Crystal record: Nb4B2GeSe (P-6m2)

This crystal was derived from Nb4B2SnS (P-6m2) by replacing S by Se, then replacing Sn by Ge.

r2SCAN: meta-GGA DFT (VASP), gave the structure
PBEsol: plane-wave DFT (GPAW), relaxed for itself
RPA@r2SCAN: random-phase approximation (VASP), at the r2SCAN geometry
MACE-MPA-0: machine-learned potential, relaxed for itself

Computing times, on virtual CPUs of a shared AMD EPYC server
Method | k-points | One run
r2SCAN (VASP) | 12×12×3 | not given
r2SCAN (GPAW) | 12×12×3 | 1.7 min on 8 CPUs
PBEsol (GPAW) | 12×12×3 | 4.2 min on 2 CPUs
LAK (VASP) | 12×12×3 | not given
MS-PBEl (VASP) | 12×12×3 | not given
RPA@r2SCAN (VASP) | n/a | not given
MACE-MPA-0 | n/a | under 1 s on 1 CPU
One run is the wall time to compute the 8-atom cell from scratch, at fixed geometry with those k-points, plus any analysis of its bands, orbitals and charges, which differs between methods. The RPA's time for a cell covers about twenty starts of its program, on the primitive cell and several k-meshes, which count as one run.

The RPA's numerical error is about 5 meV per atom in a crystal with a clear gap and 15 in one without, or at times three times that, so it doesn't resolve smaller differences. The density of states is a broadened average over interpolated bands, and can be 20% or more from the value at the Fermi level itself.

Property | r2SCAN | PBEsol | RPA@r2SCAN | MACE-MPA-0
Formation energy (eV/atom) | −0.715 | −0.701 | −0.707 | −0.605
Volume per atom (Å³) | 15.01 | 14.63 | n/a | 14.88
Bulk modulus (GPa) | n/a | n/a | n/a | 148
Density of states at E_F (states/eV per atom) | 0.36 | 0.35 | n/a | n/a

It has no band gap in r2SCAN, and the states at the Fermi level are mainly Nb d.

At 0 K, MACE-MPA-0 finds no imaginary vibration in a supercell of 32 atoms.

{"space_group": "P-6m2 (No. 187)", "abc_angstrom": [3.362, 3.362, 12.268], "angles": [90, 90, 120], "sites": [["B", "2h", 0.3333, 0.6667, 0.251], ["Se", "1b", 0, 0, 0.5], ["Nb", "2i", 0.6667, 0.3333, 0.349], ["Nb", "2g", 0, 0, 0.1547], ["Ge", "1e", 0.6667, 0.3333, 0]]}